Triclinic Rb2TlVF6 from first principles

The starting structure is Materials Project mp-1113849.

VASP relaxed the atoms and the lattice in PBE+U, with PBE PAW potentials (F, V_pv, Rb_sv, Tl_d), a 520 eV cutoff, Gaussian smearing of 0.05 eV, U = 3.25 eV on V d and 4×4×4 k-points along the computed cell's own vectors. r2SCAN was run once at that geometry, with no U, from the same starting spins. The spins are collinear and spin–orbit coupling is left out, so no moment has an orbital part. An atom's moment is the part within a sphere round it, so the atoms' moments needn't add up to the cell's. In a test, such moments on V to Ni lay typically 0.2 to 0.4 μB from measured ordered moments. In a test, a search of spin orders like the one below ended with antiparallel spins for three in four known antiferromagnets, and with parallel ones for seven in eight ferromagnets.

Computing times, on virtual CPUs of a shared Intel Xeon server
Method | k-points | Work | Runs | Total CPU time
PBE+U (VASP) | 4×4×4 | 1 cell of 10 atoms, relaxed | 27 | 11 h
r2SCAN (VASP) | 4×4×4 | 1 cell of 10 atoms, fixed geometry | 1 | 80 min
A total includes any relaxation, mostly from another method's geometry, and further runs for band edges, spin states, other properties or references, whose cells and meshes can differ.

The PBE+U formation energy is against the pure elements, each relaxed by the same method but with no U on V. It includes the fitted corrections of Wang et al. (2021) that the Materials Project uses: −0.462 eV for each F and −1.700 eV for each V. In a test on known compounds, such values lay typically 0.05 eV per atom from measured enthalpies, and over 0.18 in one case of ten. It doesn't show whether the crystal is stable against other compounds.

Net spin moment of the 10-atom cell: PBE+U gives 2.00 μB, r2SCAN gives 2.00 μB
Formation energy: PBE+U gives −2.960 eV/atom
Volume: PBE+U gives 19.62 Å³ per atom

In PBE+U the state given has parallel spins, and a gap at the computed k-points. Its spins started with sizes of 3 μB on V. The crystal was first relaxed from a start with parallel spins, and two other patterns of signs were then tried at that geometry. The first state was taken further. The nearest other had antiparallel spins that cancel, and lay within 1 meV per atom of V of it, above or below. So small a difference leaves the true order open. While the symmetry was kept, the lowest of these states had partly filled d levels and no gap. So it was relaxed again with no symmetry, which lets the d orbitals fill otherwise. That lowered it by 101 meV per atom, and gave the structure and values here. The orders weren't compared again. Any distortions of under 0.02 Å were then averaged out. The crystal started in the space group Fm-3m and ended in P-1. That change may belong to this one state at 0 K, and need not be seen in a sample.

The crystal is triclinic, P-1 (No. 2), with a = 6.373 Å, b = 6.444 Å, c = 6.568 Å, α = 61.7°, β = 61.4°, γ = 60.7°. These and the sites are of the conventional cell, and the computed one has 10 atoms.

Element | Site | Position | Spin moment in PBE+U (μB) | Spin moment in r2SCAN (μB)
F | 2i | 0.7461, 0.2233, 0.3567 | 0.00 | 0.01
F | 2i | 0.2372, 0.3378, 0.6679 | 0.00 | 0.01
F | 2i | 0.3806, 0.6881, 0.2107 | 0.00 | 0.00
V | 1h | 1/2, 1/2, 1/2 | 1.89 | 1.85
Rb | 2i | 0.2470, 1/4, 0.2668 | 0.00 | 0.00
Tl | 1a | 0, 0, 0 | 0.00 | 0.00